Relaxed structures: Hf2ZrSe6

In Hf2ZrSe6, every Zr atom was replaced by Ti, Nb, Sn or Pt. Each began in the structure of Hf2ZrSe6, and the atoms and the lattice relaxed within its symmetry.

Hf2ZrSe6 (R-3), relaxed in r2SCAN+D3(BJ) (our DFT code):
{"group": "R-3", "cell": {"a": 6.516, "c": 18.589}, "sites": [["Hf", "6c", 0, 0, 0.3334], ["Se", "18f", 0.0001, 0.664, 0.9161], ["Zr", "3a", 0, 0, 0]]}

Hf2ZrSe6 (R-3), relaxed in rVV10 (our DFT code):
{"group": "R-3", "cell": {"a": 6.587, "c": 18.58}, "sites": [["Hf", "6c", 0, 0, 0.3333], ["Se", "18f", 0, 0.6644, 0.9143], ["Zr", "3a", 0, 0, 0]]}

Hf2ZrSe6 (R-3), relaxed in LDA (VASP):
{"group": "R-3", "cell": {"a": 6.369, "c": 17.942}, "sites": [["Hf", "6c", 0, 0, 0.3333], ["Se", "18f", 0, 0.3363, 0.0879], ["Zr", "3a", 0, 0, 0]]}

Hf2ZrSe6 (R-3), relaxed in HSE06+D3(BJ) (our DFT code):
{"group": "R-3", "cell": {"a": 6.425, "c": 17.906}, "sites": [["Hf", "6c", 0, 0, 0.3333], ["Se", "18f", 0.0001, 0.665, 0.9122], ["Zr", "3a", 0, 0, 0]]}

Hf2TiSe6 (R-3), relaxed in r2SCAN+D3(BJ) (our DFT code):
{"group": "R-3", "cell": {"a": 6.387, "c": 18.436}, "sites": [["Hf", "6c", 0, 0, 0.3332], ["Se", "18f", 0.0003, 0.3237, 0.0837], ["Ti", "3a", 0, 0, 0]]}

Hf2TiSe6 (R-3), relaxed in rVV10 (our DFT code):
{"group": "R-3", "cell": {"a": 6.461, "c": 18.456}, "sites": [["Hf", "6c", 0, 0, 0.3332], ["Se", "18f", 0.0003, 0.3236, 0.0853], ["Ti", "3a", 0, 0, 0]]}

Hf2TiSe6 (R-3), relaxed in LDA (VASP):
{"group": "R-3", "cell": {"a": 6.226, "c": 17.763}, "sites": [["Hf", "6c", 0, 0, 0.3333], ["Se", "18f", 0, 0.6765, 0.088], ["Ti", "3a", 0, 0, 0]]}

Hf2TiSe6 (R-3), relaxed in HSE06+D3(BJ) (our DFT code):
{"group": "R-3", "cell": {"a": 6.298, "c": 17.758}, "sites": [["Hf", "6c", 0, 0, 0.3331], ["Se", "18f", 0.0007, 0.6784, 0.0874], ["Ti", "3a", 0, 0, 0]]}

Hf2NbSe6 (R-3), relaxed in rVV10 (our DFT code):
{"group": "R-3", "cell": {"a": 6.413, "c": 18.635}, "sites": [["Hf", "6c", 0, 0, 0.3333], ["Nb", "3a", 0, 0, 0], ["Se", "18f", 0.0002, 0.3286, 0.0871]]}

Hf2NbSe6 (R-3), relaxed in LDA (VASP):
{"group": "R-3", "cell": {"a": 6.178, "c": 17.962}, "sites": [["Hf", "6c", 0, 0, "1/3"], ["Nb", "3a", 0, 0, 0], ["Se", "18f", 0, 0.6705, 0.91]]}

Hf2NbSe6 (R-3), relaxed in HSE06+D3(BJ) (our DFT code):
{"group": "R-3", "cell": {"a": 6.221, "c": 17.882}, "sites": [["Hf", "6c", 0, 0, 0.3332], ["Nb", "3a", 0, 0, 0], ["Se", "18f", 0.0003, 0.3274, 0.0898]]}

Hf2SnSe6 (R-3), relaxed in r2SCAN+D3(BJ) (our DFT code):
{"group": "R-3", "cell": {"a": 6.556, "c": 18.794}, "sites": [["Hf", "6c", 0, 0, 0.3331], ["Se", "18f", 0.0006, 0.6628, 0.0834], ["Sn", "3a", 0, 0, 0]]}

Hf2SnSe6 (R-3), relaxed in rVV10 (our DFT code):
{"group": "R-3", "cell": {"a": 6.676, "c": 18.529}, "sites": [["Hf", "6c", 0, 0, 0.3332], ["Se", "18f", 0.0005, 0.6581, 0.0862], ["Sn", "3a", 0, 0, 0]]}

Hf2SnSe6 (R-3), relaxed in LDA (VASP):
{"group": "R-3", "cell": {"a": 6.46, "c": 17.941}, "sites": [["Hf", "6c", 0, 0, 0.3331], ["Se", "18f", 0.0008, 0.3425, 0.0879], ["Sn", "3a", 0, 0, 0]]}

Hf2SnSe6 (R-3), relaxed in HSE06+D3(BJ) (our DFT code):
{"group": "R-3", "cell": {"a": 6.475, "c": 18.079}, "sites": [["Hf", "6c", 0, 0, 0.3329], ["Se", "18f", 0.001, 0.6639, 0.0871], ["Sn", "3a", 0, 0, 0]]}

Hf2PtSe6 (R-3), relaxed in r2SCAN+D3(BJ) (our DFT code):
{"group": "R-3", "cell": {"a": 6.353, "c": 18.731}, "sites": [["Hf", "6c", 0, 0, 0.3329], ["Pt", "3a", 0, 0, 0], ["Se", "18f", 0.0013, 0.3201, 0.0828]]}

Hf2PtSe6 (R-3), relaxed in rVV10 (our DFT code):
{"group": "R-3", "cell": {"a": 6.445, "c": 18.661}, "sites": [["Hf", "6c", 0, 0, 0.3331], ["Pt", "3a", 0, 0, 0], ["Se", "18f", 0.0013, 0.6787, 0.085]]}

Hf2PtSe6 (R-3), relaxed in LDA (VASP):
{"group": "R-3", "cell": {"a": 6.209, "c": 18.23}, "sites": [["Hf", "6c", 0, 0, 0.3331], ["Pt", "3a", 0, 0, 0], ["Se", "18f", 0.001, 0.6792, 0.0864]]}

Hf2PtSe6 (R-3), relaxed in HSE06+D3(BJ) (our DFT code):
{"group": "R-3", "cell": {"a": 6.263, "c": 18.005}, "sites": [["Hf", "6c", 0, 0, 0.3326], ["Pt", "3a", 0, 0, 0], ["Se", "18f", 0.0023, 0.32, 0.0867]]}

Hf2PtSe6 (R-3), held on the lattice of Hf2ZrSe6, relaxed in r2SCAN+D3(BJ) (our DFT code):
{"group": "R-3", "cell": {"a": 6.516, "c": 18.585}, "sites": [["Hf", "6c", 0, 0, 0.3329], ["Pt", "3a", 0, 0, 0], ["Se", "18f", 0.0014, 0.3187, 0.0809]]}

Hf2PtSe6 (R-3), held on the lattice of Hf2ZrSe6, relaxed in rVV10 (our DFT code):
{"group": "R-3", "cell": {"a": 6.587, "c": 18.58}, "sites": [["Hf", "6c", 0, 0, 0.3331], ["Pt", "3a", 0, 0, 0], ["Se", "18f", 0.0013, 0.6799, 0.0832]]}

Hf2PtSe6 (R-3), held on the lattice of Hf2ZrSe6, relaxed in LDA (VASP):
{"group": "R-3", "cell": {"a": 6.368, "c": 17.943}, "sites": [["Hf", "6c", 0, 0, 0.3332], ["Pt", "3a", 0, 0, 0], ["Se", "18f", 0.0012, 0.3204, 0.085]]}

Hf2PtSe6 (R-3), held on the lattice of Hf2ZrSe6, relaxed in HSE06+D3(BJ) (our DFT code):
{"group": "R-3", "cell": {"a": 6.425, "c": 17.909}, "sites": [["Hf", "6c", 0, 0, 0.3326], ["Pt", "3a", 0, 0, 0], ["Se", "18f", 0.0024, 0.6839, 0.0846]]}
